Computed properties of Ga4BAs4Sb (R3m)

The starting structure is that of GaAs (F-43m), with 1/5 of the As replaced by Sb and 1/5 of the Ga replaced by B in one ordered arrangement.

How was it computed?
r2SCAN: meta-GGA DFT (VASP), gave the structure
PBEsol: plane-wave DFT (VASP), relaxed for itself
PET-MAD-S 1.6: machine-learned potential, relaxed for itself

Computing times, on virtual CPUs of a shared Intel Xeon server
Method | k-points | One run
r2SCAN (VASP) | 10×10×10 | 3.6 min on 16 CPUs
PBEsol (VASP) | 10×10×10 | 3.1 min on 8 CPUs
v2-sregTM (VASP) | 10×10×10 | 8.1 min on 6 CPUs
HSE06 (VASP) | 5×5×5 | 88 min on 16 CPUs
PET-MAD-S 1.6 | n/a | under 1 s on 1 CPU
One run is the wall time to compute the 10-atom cell from scratch, at fixed geometry with those k-points, plus any analysis of its bands, orbitals and charges, which differs between methods.

The density of states is a broadened average over interpolated bands, and can be 20% or more from the value at the Fermi level itself.

What does the calculation predict?
Formation energy (eV/atom): r2SCAN gives −0.168, PBEsol gives −0.053, PET-MAD-S 1.6 gives −0.179
Volume per atom (Å³): r2SCAN gives 22.16, PBEsol gives 21.99, PET-MAD-S 1.6 gives 22.03
Bulk modulus (GPa): PET-MAD-S 1.6 gives 68
Density of states at E_F (states/eV per atom): r2SCAN gives 0.04, PBEsol gives 0.06

It has no band gap in r2SCAN.

What is known of its stability?
At 0 K, PET-MAD-S 1.6 finds no imaginary vibration in a supercell of 40 atoms.

Where are the atoms?
The crystal is trigonal (R3m). Its primitive cell in extended XYZ format, in Å:
10
Lattice="-3.9656 0 0 1.9828 -3.4344 0 1.9828 1.1448 16.2712" pbc="T T T"
B 1.983 -1.145 12.937
Ga 0 -2.29 16.012
Ga 0 0 10.03
Ga 0 -2.29 6.739
Ga -1.983 -1.145 3.01
As 0 -2.29 13.562
As 1.983 -1.145 10.869
As 0 0 7.581
As -1.983 -1.145 0.582
Sb 0 -2.29 4.102